Computed properties of Pb2InPO6 (Pmm2)

Pb2InPO6 was modelled from Pb2InVO6 (Pmm2; itself made from PbTiO3 by substitution) by replacing V by P.

Method
Structure relaxed by rev-vdW-DF2 in the program VASP. Also run on that structure: the hybrid HSE06 (VASP) and r2SCAN+rVV10 (VASP).

Computing times, on virtual CPUs of a shared server
Method | k-points | One run
rev-vdW-DF2 (VASP) | 7×4×5 | 2.3 min on 2 CPUs
r2SCAN+rVV10 (VASP) | 7×4×5 | 6.6 min on 1 CPU
HSE06 (VASP) | 4×2×3 | 5.7 min on 4 CPUs
One run is the wall time to compute the 10-atom cell from scratch, at fixed geometry with those k-points, plus any analysis of its bands, orbitals and charges, which differs between methods.

A machine-learned potential finds that this structure, once disturbed, distorts and gains at least 135 meV per atom. Spin-orbit coupling is left out of the properties listed below, though the crystal holds Pb. The formation energy's elemental references include orthorhombic P.

Properties
Property | Method and value
Band gap (eV) | rev-vdW-DF2 gives 1.18, HSE06 gives 2.45, r2SCAN+rVV10 gives 1.72
Formation energy (eV/atom) | rev-vdW-DF2 gives −1.656
Volume per atom (Å³) | rev-vdW-DF2 gives 13.71
Harmonic-mean electron mass (m_e) | rev-vdW-DF2 gives 0.307, r2SCAN+rVV10 gives 0.325

In rev-vdW-DF2 the gap is indirect; the valence edge is mainly O p.

Structure
The crystal is orthorhombic (Pmm2). Its primitive cell in fractional coordinates:
a, b, c = 3.842, 7.131, 5.005 Å; α, β, γ = 90°, 90°, 90°
O 0.5 0.6978 0.5413
O 0 0 0.5356
O 0.5 0 0.9701
O 0.5 0.3022 0.5413
O 0 0.5 0.455
O 0.5 0.5 0.0892
P 0.5 0.5 0.3953
In 0.5 0 0.3784
Pb 0 0.7462 0.8567
Pb 0 0.2538 0.8567

In has 5 O at 2.04 to 2.30 Å; P has 5 O at 1.53 to 1.94 Å; Pb has 8 O at 2.42 to 2.85 Å.